TaRh5Ga4 (P4/mmm)

The starting structure is a calculated one from the Alexandria database (agm003644607).

How was it computed?
We optimised the atoms and lattice with plane-wave r2SCAN in our DFT code, keeping the symmetry. We then ran the hybrid HSE06 (our DFT code) on the result. For comparison we relaxed it with PBEsol (our DFT code) and the machine-learned potential MACE-MPA-0.

Computing times, on virtual CPUs of a shared AMD EPYC server
Method | k-points | One run
r2SCAN (our DFT code) | 11×11×2 | 53 s on 1 CPU
r2SCAN (VASP) | 11×11×2 | not given
PBEsol (our DFT code) | 11×11×2 | 37 s on 1 CPU
r2SCAN+SOC (our DFT code) | 11×11×2 | 57 s on 2 CPUs
HSE06 (our DFT code) | 10×10×2 | 45 s on 6 CPUs
HSEsol (our DFT code) | 10×10×2 | 48 s on 6 CPUs
MACE-MPA-0 | n/a | under 1 s on 1 CPU
One run is the wall time to compute the 10-atom cell from scratch, at fixed geometry with those k-points, plus any analysis of its bands, orbitals and charges, which differs between methods.

HSE06 tends to make a metal's bands too wide and its moments too large, so a GGA is often nearer to measurement. The density of states is a broadened average over interpolated bands, and can be 20% or more from the value at the Fermi level itself.

Where are the atoms?
The crystal is tetragonal (P4/mmm). Its primitive cell in extended XYZ format, in Å:
10
Lattice="2.9405 0 0 0 2.9405 0 0 0 16.0877" pbc="T T T"
Ga 0 0 3.4
Ga 0 0 12.688
Ga 0 0 6.504
Ga 0 0 9.584
Rh 1.47 1.47 8.044
Rh 1.47 1.47 1.893
Rh 1.47 1.47 14.195
Rh 1.47 1.47 4.996
Rh 1.47 1.47 11.091
Ta 0 0 0

What is known of its stability?
At 0 K, PBEsol finds no imaginary vibration at the zone centre.

What does the calculation predict?
Property | r2SCAN | HSE06 | PBEsol | MACE-MPA-0
Volume per atom (Å³) | 13.91 | n/a | 13.78 | 14.37
Bulk modulus (GPa) | n/a | n/a | 224 | 195
Density of states at E_F (states/eV per atom) | 0.33 | 0.23 | 0.35 | n/a
Shear modulus (GPa) | n/a | n/a | 90 | 66
Debye temperature from elasticity (K) | n/a | n/a | 384 | 333
Highest phonon at Γ (cm⁻¹) | n/a | n/a | 248 | 215

It has no band gap in r2SCAN. It has none in HSE06 or HSEsol either.